Crystal record: MoGeSi (Pnma)

The starting structure is that of MoGe2 (Pnma), with half of the Ge replaced by Si in one ordered arrangement.

Method
PBEsol: plane-wave DFT (GPAW), gave the structure
MACE-MPA-0: machine-learned potential, relaxed for itself

Computing times, on virtual CPUs of a shared server
Method | k-points | One run
PBEsol (GPAW) | 5×9×4 | 1.9 min on 4 CPUs
MACE-MPA-0 | n/a | under 1 s on 1 CPU
One run is the wall time to compute the 12-atom cell from scratch, at fixed geometry with those k-points, plus any analysis of its bands, orbitals and charges, which differs between methods.

The density of states is a broadened average over interpolated bands, and can be 20% or more from the value at the Fermi level itself.

Structure
data_MoGeSi
_symmetry_space_group_name_H-M 'Pnma'
_symmetry_Int_Tables_number 62
_cell_length_a 6.199
_cell_length_b 3.365
_cell_length_c 8.488
_cell_angle_alpha 90
_cell_angle_beta 90
_cell_angle_gamma 90
loop_
_atom_site_label
_atom_site_fract_x
_atom_site_fract_y
_atom_site_fract_z
Si1 0.4394 0.25 0.1266
Ge1 0.1398 0.75 0.0407
Mo1 0.248 0.75 0.3261

Properties
Method | Formation energy (eV/atom) | Volume per atom (Å³) | Bulk modulus (GPa) | Density of states within 0.4 eV of E_F (states/eV per atom)
PBEsol | −0.367 | 14.75 | n/a | 0.12
MACE-MPA-0 | −0.220 | 15.00 | 191 | n/a

It has no band gap in PBEsol, and the states at the Fermi level are mainly Mo d.

Stability
At 0 K, MACE-MPA-0 finds no imaginary vibration in a supercell of 24 atoms.